Relaxed structures: Sr3MgP

In Sr3MgP, one P atom in 8 was replaced by As, Se or Sb. All runs used one cell of 40 atoms, in which the atoms and the lattice relaxed.

Sr3MgP (Pm-3m), relaxed in r2SCAN+SOC:
{"group": "Pm-3m", "cell": {"a": 5.919}, "sites": [["Mg", "1a", 0, 0, 0], ["P", "1b", 0.5, 0.5, 0.5], ["Sr", "3c", 0, 0.5, 0.5]]}

Sr3MgP (Pm-3m), relaxed in HSE06:
{"group": "Pm-3m", "cell": {"a": 5.917}, "sites": [["Mg", "1a", 0, 0, 0], ["P", "1b", 0.5, 0.5, 0.5], ["Sr", "3c", 0, 0.5, 0.5]]}

As substituting for P in Sr3MgP (Pm-3m), 1 in 8, relaxed in r2SCAN:
{"group": "Pm-3m", "cell": {"a": 11.864}, "sites": [["As", "1a", 0, 0, 0], ["Mg", "8g", 0.2502, 0.2502, 0.2502], ["P", "1b", 0.5, 0.5, 0.5], ["P", "3c", 0, 0.5, 0.5], ["P", "3d", 0, 0, 0.5], ["Sr", "6e", 0, 0, 0.2527], ["Sr", "6f", 0.25, 0.5, 0.5], ["Sr", "12h", 0, 0.2502, 0.5]]}

As substituting for P in Sr3MgP (Pm-3m), 1 in 8, relaxed in PBEsol:
{"group": "Pm-3m", "cell": {"a": 11.713}, "sites": [["As", "1a", 0, 0, 0], ["Mg", "8g", 0.25, 0.25, 0.25], ["P", "1b", 0.5, 0.5, 0.5], ["P", "3c", 0, 0.5, 0.5], ["P", "3d", 0, 0, 0.5], ["Sr", "6e", 0, 0, 0.2528], ["Sr", "6f", 0.25, 0.5, 0.5], ["Sr", "12h", 0, 0.2502, 0.5]]}

As substituting for P in Sr3MgP (Pm-3m), 1 in 8, relaxed in r2SCAN+SOC:
{"group": "Pm-3m", "cell": {"a": 11.863}, "sites": [["As", "1a", 0, 0, 0], ["Mg", "8g", 0.2501, 0.2501, 0.2501], ["P", "1b", 0.5, 0.5, 0.5], ["P", "3c", 0, 0.5, 0.5], ["P", "3d", 0, 0, 0.5], ["Sr", "6e", 0, 0, 0.2527], ["Sr", "6f", 0.25, 0.5, 0.5], ["Sr", "12h", 0, 0.2502, 0.5]]}

As substituting for P in Sr3MgP (Pm-3m), 1 in 8, relaxed in HSE06:
{"group": "Pm-3m", "cell": {"a": 11.86}, "sites": [["As", "1a", 0, 0, 0], ["Mg", "8g", 0.2501, 0.2501, 0.2501], ["P", "1b", 0.5, 0.5, 0.5], ["P", "3c", 0, 0.5, 0.5], ["P", "3d", 0, 0, 0.5], ["Sr", "6e", 0, 0, 0.2529], ["Sr", "6f", 0.25, 0.5, 0.5], ["Sr", "12h", 0, 0.2503, 0.5]]}

Se substituting for P in Sr3MgP (Pm-3m), 1 in 8, relaxed in r2SCAN:
{"group": "Pm-3m", "cell": {"a": 11.855}, "sites": [["Mg", "8g", 0.2467, 0.2467, 0.2467], ["P", "1b", 0.5, 0.5, 0.5], ["P", "3c", 0, 0.5, 0.5], ["P", "3d", 0, 0, 0.5], ["Se", "1a", 0, 0, 0], ["Sr", "6e", 0, 0, 0.2552], ["Sr", "6f", 0.2502, 0.5, 0.5], ["Sr", "12h", 0, 0.2506, 0.5]]}

Se substituting for P in Sr3MgP (Pm-3m), 1 in 8, relaxed in PBEsol:
{"group": "Pm-3m", "cell": {"a": 11.706}, "sites": [["Mg", "8g", 0.2465, 0.2465, 0.2465], ["P", "1b", 0.5, 0.5, 0.5], ["P", "3c", 0, 0.5, 0.5], ["P", "3d", 0, 0, 0.5], ["Se", "1a", 0, 0, 0], ["Sr", "6e", 0, 0, 0.2551], ["Sr", "6f", 0.2502, 0.5, 0.5], ["Sr", "12h", 0, 0.2506, 0.5]]}

Se substituting for P in Sr3MgP (Pm-3m), 1 in 8, relaxed in r2SCAN+SOC:
{"group": "Pm-3m", "cell": {"a": 11.854}, "sites": [["Mg", "8g", 0.2467, 0.2467, 0.2467], ["P", "1b", 0.5, 0.5, 0.5], ["P", "3c", 0, 0.5, 0.5], ["P", "3d", 0, 0, 0.5], ["Se", "1a", 0, 0, 0], ["Sr", "6e", 0, 0, 0.2552], ["Sr", "6f", 0.2502, 0.5, 0.5], ["Sr", "12h", 0, 0.2506, 0.5]]}

Se substituting for P in Sr3MgP (Pm-3m), 1 in 8, relaxed in HSE06:
{"group": "Pm-3m", "cell": {"a": 11.854}, "sites": [["Mg", "8g", 0.2466, 0.2466, 0.2466], ["P", "1b", 0.5, 0.5, 0.5], ["P", "3c", 0, 0.5, 0.5], ["P", "3d", 0, 0, 0.5], ["Se", "1a", 0, 0, 0], ["Sr", "6e", 0, 0, 0.2555], ["Sr", "6f", 0.2503, 0.5, 0.5], ["Sr", "12h", 0, 0.2506, 0.5]]}

Sb substituting for P in Sr3MgP (Pm-3m), 1 in 8, relaxed in r2SCAN:
{"group": "Pm-3m", "cell": {"a": 11.938}, "sites": [["Mg", "8g", 0.2504, 0.2504, 0.2504], ["P", "1b", 0.5, 0.5, 0.5], ["P", "3c", 0, 0.5, 0.5], ["P", "3d", 0, 0, 0.5], ["Sb", "1a", 0, 0, 0], ["Sr", "6e", 0, 0, 0.2598], ["Sr", "6f", 0.2499, 0.5, 0.5], ["Sr", "12h", 0, 0.251, 0.5]]}

Sb substituting for P in Sr3MgP (Pm-3m), 1 in 8, relaxed in PBEsol:
{"group": "Pm-3m", "cell": {"a": 11.786}, "sites": [["Mg", "8g", 0.2499, 0.2499, 0.2499], ["P", "1b", 0.5, 0.5, 0.5], ["P", "3c", 0, 0.5, 0.5], ["P", "3d", 0, 0, 0.5], ["Sb", "1a", 0, 0, 0], ["Sr", "6e", 0, 0, 0.2598], ["Sr", "6f", 0.25, 0.5, 0.5], ["Sr", "12h", 0, 0.2509, 0.5]]}

Sb substituting for P in Sr3MgP (Pm-3m), 1 in 8, relaxed in r2SCAN+SOC:
{"group": "Pm-3m", "cell": {"a": 11.937}, "sites": [["Mg", "8g", 0.2503, 0.2503, 0.2503], ["P", "1b", 0.5, 0.5, 0.5], ["P", "3c", 0, 0.5, 0.5], ["P", "3d", 0, 0, 0.5], ["Sb", "1a", 0, 0, 0], ["Sr", "6e", 0, 0, 0.2598], ["Sr", "6f", 0.2499, 0.5, 0.5], ["Sr", "12h", 0, 0.251, 0.5]]}

Sb substituting for P in Sr3MgP (Pm-3m), 1 in 8, relaxed in HSE06:
{"group": "Pm-3m", "cell": {"a": 11.934}, "sites": [["Mg", "8g", 0.2502, 0.2502, 0.2502], ["P", "1b", 0.5, 0.5, 0.5], ["P", "3c", 0, 0.5, 0.5], ["P", "3d", 0, 0, 0.5], ["Sb", "1a", 0, 0, 0], ["Sr", "6e", 0, 0, 0.26], ["Sr", "6f", 0.2499, 0.5, 0.5], ["Sr", "12h", 0, 0.251, 0.5]]}
